Monoclinic K3MgCoBiO6 from first principles

This crystal was derived from Na3Mg2BiO6 (C2/m) by replacing Na by K, then replacing 50% of the Mg by Co in an ordered pattern.

Method
The geometry is from HSE06 (our DFT code, 420 eV cutoff) under symmetry constraints. Single-point runs followed with PBEsol+SOC (VASP). Values from r2SCAN (our DFT code) follow a separate relaxation.

Computing times, on virtual CPUs of a shared AMD EPYC server
Method | k-points | One run
HSE06 (our DFT code) | 4×4×3 | 3.3 min on 2 CPUs
r2SCAN (our DFT code) | 7×7×5 | 3.2 min on 2 CPUs
PBEsol+SOC (VASP) | 7×7×5 | not given
TM (VASP) | 7×7×5 | not given
r2SCAN (our DFT code, second run) | 7×7×5 | 2.9 min on 1 CPU
PBEsol+DMFT (w2dynamics) | 8×8×6 | not given
One run is the wall time to compute the 12-atom cell from scratch, at fixed geometry with those k-points, plus any analysis of its bands, orbitals and charges, which differs between methods. Semilocal runs correct the energies, forces and stresses of HSE06 (our DFT code) for a coarse k-mesh, and a single run's time leaves them out. DMFT's k-points and times are for primitive cells, which can have fewer atoms, and one run covers its bands and all the iterations of its loop.

The HSE06 k-mesh is coarse, which can put its gap about 0.05 eV off. The density of states is a broadened average over interpolated bands, and can be 20% or more from the value at the Fermi level itself. Bulk K3MgCoBiO6 was computed with parallel spins. At its relaxed geometry under PBEsol, the lower of two antiparallel starts ends within 15 meV per magnetic atom, so the true order is left open.

Structure
The crystal is monoclinic, C2 (No. 5), with a = 5.572 Å, b = 9.666 Å, c = 6.342 Å, β = 106.9°. Its sites are O 4c (0.265, 0.499, 0.318), 4c (0.225, 0.338, 0.680), 4c (0.278, 0.163, 0.321); K 2a (0, 0.001, 0), 2a (0, 0.327, 0), 2a (0, 0.673, 0); Co 2b (0, 0.166, 1/2); Mg 2b (0, 0.834, 1/2); Bi 2b (0, 0.500, 1/2).

Stability
At 0 K, HSE06 finds no imaginary vibration at the zone centre.

Properties
Property | HSE06 | r2SCAN | PBEsol+SOC
Band gap (eV) | 2.41 | 0.41 | 0.00
Formation energy (eV/atom) | −1.533 | −1.629 | n/a
Spin moment per atom (μB) | 0.25 | 0.25 | 0.25
Volume per atom (Å³) | 13.62 | 13.59 | n/a
Density of states within 0.4 eV of E_F (states/eV per atom) | n/a | n/a | 0.28

Dynamical mean-field theory (PBEsol+DMFT in w2dynamics; U = 8.1 eV and J = 0.88 eV on Co d; a static U of 8 eV on O p) describes the paramagnet at 600 K. Such results depend on U and J, and a gap is typically 0.6 eV off. The paramagnet is an insulator, whose states are 90% Co d just below the gap and 1% just above. It has a gap of about 1.9 eV and unscreened d moments of up to 2.9 μB.